Relaxed structures: PtMn

In PtMn, one Pt atom in 16 was replaced by Fe or Zn. All runs used one cell of 32 atoms, in which the atoms and the lattice relaxed.

Fe substituting for Pt in PtMn (P4/mmm), 1 in 16, spin-polarized, not the ground state, relaxed in PBEsol (VASP):
{"group": "I4/mmm", "cell": {"a": 8.152, "c": 13.736}, "sites": [["Fe", "2b", 0, 0, 0.5], ["Mn", "16n", 0, 0.2476, 0.3777], ["Mn", "16n", 0, 0.2491, 0.1257], ["Pt", "2a", 0, 0, 0], ["Pt", "4c", 0, 0.5, 0], ["Pt", "4d", 0, 0.5, 0.25], ["Pt", "4e", 0, 0, 0.2544], ["Pt", "8f", 0.25, 0.25, 0.25], ["Pt", "8h", 0.2496, 0.2496, 0.5]]}

Zn substituting for Pt in PtMn (P4/mmm), 1 in 16, spin-polarized, not the ground state, relaxed in PBEsol (VASP):
{"group": "I4/mmm", "cell": {"a": 8.085, "c": 14.022}, "sites": [["Mn", "16n", 0, 0.2496, 0.1252], ["Mn", "16n", 0, 0.2497, 0.3753], ["Pt", "2a", 0, 0, 0], ["Pt", "4c", 0, 0.5, 0], ["Pt", "4d", 0, 0.5, 0.25], ["Pt", "4e", 0, 0, 0.2523], ["Pt", "8f", 0.25, 0.25, 0.25], ["Pt", "8h", 0.2476, 0.2476, 0.5], ["Zn", "2b", 0, 0, 0.5]]}
